Orthorhombic In2NiAg2Cu7 from first principles

In2NiAg2Cu7 was derived from Pt2NiAg2Cu7 (Pmm2; itself made from PtCu3 by substitution) by replacing Pt by In.

Method
Structure relaxed by LDA in a DFT program. Relaxed separately: the machine-learned potential MACE-MPA-0 and r2SCAN+rVV10.

Computing times, on virtual CPUs of a shared Intel Xeon (Granite Rapids) server
Method | k-points | One run
LDA | 9×9×3 | 2.7 min on 2 CPUs
r2SCAN+rVV10 | 9×9×3 | 2.4 min on 4 CPUs
MACE-MPA-0 | n/a | under 1 s on 1 CPU
One run is the wall time to compute the 12-atom cell from scratch, at fixed geometry with those k-points, plus any analysis of its bands, orbitals and charges, which differs between methods.

The density of states is a broadened average over interpolated bands, and can be 20% or more from the value at the Fermi level itself. The properties listed below are for a state with no moment on Ni.

Structure
The crystal is orthorhombic, Pmm2 (No. 25), with a = 3.684 Å, b = 3.828 Å, c = 11.209 Å. Its sites are Ni 1a (0, 0, 0.3209); Cu 1b (0, 1/2, 0.1677), 1d (1/2, 1/2, 0.0010), 1c (1/2, 0, 0.1709), 1c (1/2, 0, 0.4847), 1b (0, 1/2, 0.8392), 1d (1/2, 1/2, 0.6825), 1c (1/2, 0, 0.8386); Ag 1b (0, 1/2, 0.4960), 1d (1/2, 1/2, 0.3230); In 1a (0, 0, 0.0069), 1a (0, 0, 0.6685).

Properties
Property | Method and value
Formation energy (eV/atom) | LDA gives 0.067, MACE-MPA-0 gives 0.071, r2SCAN+rVV10 gives 0.076
Volume per atom (Å³) | LDA gives 13.17, MACE-MPA-0 gives 14.53, r2SCAN+rVV10 gives 13.73
Bulk modulus (GPa) | MACE-MPA-0 gives 107
Density of states within 0.4 eV of E_F (states/eV per atom) | LDA gives 0.37, r2SCAN+rVV10 gives 0.36

It has no band gap in LDA.

Stability
At 0 K, MACE-MPA-0 finds no imaginary vibration in a supercell of 48 atoms. In LDA it is unstable against its elements.